Relaxed structures: LaYB6C6

Biaxial strain was applied to LaYB6C6 in the (0001) plane. Positive strain is tensile. The atoms and the rest of the lattice relaxed, so that the only stress is the imposed one.

LaYB6C6 (R3m), -1% biaxial strain in the (0001) plane, relaxed in PBEsol (VASP):
{"group": "R3m", "cell": {"a": 6.072, "c": 12.596}, "sites": [["B", "9b", 0.0958, 0.5479, 0.4452], ["B", "9b", 0.1084, 0.5542, 0.9481], ["C", "9b", 0.1875, 0.3749, 0.8846], ["C", "9b", 0.1896, 0.3793, 0.3831], ["La", "3a", 0, 0, 0.514], ["Y", "3a", 0, 0, 0.0029]]}

LaYB6C6 (R3m), +1% biaxial strain in the (0001) plane, relaxed in PBEsol (VASP):
{"group": "R3m", "cell": {"a": 6.194, "c": 12.34}, "sites": [["B", "9b", 0.0965, 0.5483, 0.4445], ["B", "9b", 0.1083, 0.5541, 0.9476], ["C", "9b", 0.1895, 0.379, 0.8843], ["C", "9b", 0.1913, 0.3825, 0.3829], ["La", "3a", 0, 0, 0.5162], ["Y", "3a", 0, 0, 0.0058]]}

LaYB6C6 (R3m), +2% biaxial strain in the (0001) plane, relaxed in PBEsol (VASP):
{"group": "R3m", "cell": {"a": 6.256, "c": 12.204}, "sites": [["B", "9b", 0.0969, 0.5485, 0.4442], ["B", "9b", 0.108, 0.554, 0.9472], ["C", "9b", 0.1906, 0.3812, 0.8841], ["C", "9b", 0.1922, 0.3843, 0.3828], ["La", "3a", 0, 0, 0.5174], ["Y", "3a", 0, 0, 0.0075]]}

LaYB6C6 (R3m), +2% biaxial strain in the (0001) plane, other dimensions held, relaxed in PBEsol (VASP):
{"group": "R3m", "cell": {"a": 6.256, "c": 12.471}, "sites": [["B", "9b", 0.0951, 0.5476, 0.4448], ["B", "9b", 0.1062, 0.5531, 0.9477], ["C", "9b", 0.1899, 0.3799, 0.8845], ["C", "9b", 0.1918, 0.3836, 0.3831], ["La", "3a", 0, 0, 0.5153], ["Y", "3a", 0, 0, 0.0044]]}
